Relaxed structures: GeSb2SeTe3

A uniaxial stress strained a sheet of GeSb2SeTe3 along a shortest lattice vector. Positive strain is tensile. The atoms and the rest of the lattice relaxed, so that the only stress is the imposed one.

A sheet of GeSb2SeTe3, -1% uniaxial strain along a shortest lattice vector, relaxed in PBEsol (GPAW):
7
Lattice="4.0866 0 0 -2.0433 3.5848 0 0 0 23.754" pbc="T T F"
Te 0 0.034 6.523
Sb 0 2.415 8.271
Se 2.043 1.206 10.068
Sb -2.043 3.584 11.874
Te 0 2.379 13.653
Ge 2.043 1.168 15.755
Te 2.043 3.552 17.193

A sheet of GeSb2SeTe3, -0.5% uniaxial strain along a shortest lattice vector, relaxed in PBEsol (GPAW):
7
Lattice="4.1073 0 0 -2.0536 3.5802 0 0 0 23.754" pbc="T T F"
Te 0 0.017 6.533
Sb 0 2.399 8.277
Se 2.054 1.199 10.071
Sb 2.054 3.579 11.874
Te 0 2.381 13.65
Ge 2.054 1.18 15.748
Te 2.054 3.564 17.184

A sheet of GeSb2SeTe3, +0.5% uniaxial strain along a shortest lattice vector, relaxed in PBEsol (GPAW):
7
Lattice="4.1485 0 0 -2.0743 3.5718 0 0 0 23.754" pbc="T T F"
Te 2.074 3.556 6.553
Sb 0 2.37 8.291
Se 2.074 1.186 10.077
Sb 0 0.001 11.873
Te 0 2.387 13.642
Ge 2.074 1.202 15.736
Te 0 0.014 17.165

A sheet of GeSb2SeTe3, +1% uniaxial strain along a shortest lattice vector, relaxed in PBEsol (GPAW):
7
Lattice="4.1692 0 0 -2.0846 3.568 0 0 0 23.754" pbc="T T F"
Te 2.085 3.537 6.564
Sb 0 2.356 8.299
Se 2.085 1.179 10.081
Sb 0 0.001 11.873
Te 0 2.389 13.638
Ge 2.085 1.213 15.729
Te 0 0.029 17.155

A sheet of GeSb2SeTe3, +1% uniaxial strain along a shortest lattice vector, other dimensions held, relaxed in PBEsol (GPAW):
7
Lattice="4.1692 0 0 -2.0846 3.5749 0 0 0 23.754" pbc="T T F"
Te 2.085 3.549 6.569
Sb 0 2.365 8.302
Se 2.085 1.183 10.083
Sb 0 0.001 11.872
Te 0 2.392 13.636
Ge 2.085 1.211 15.725
Te 0 0.024 17.15
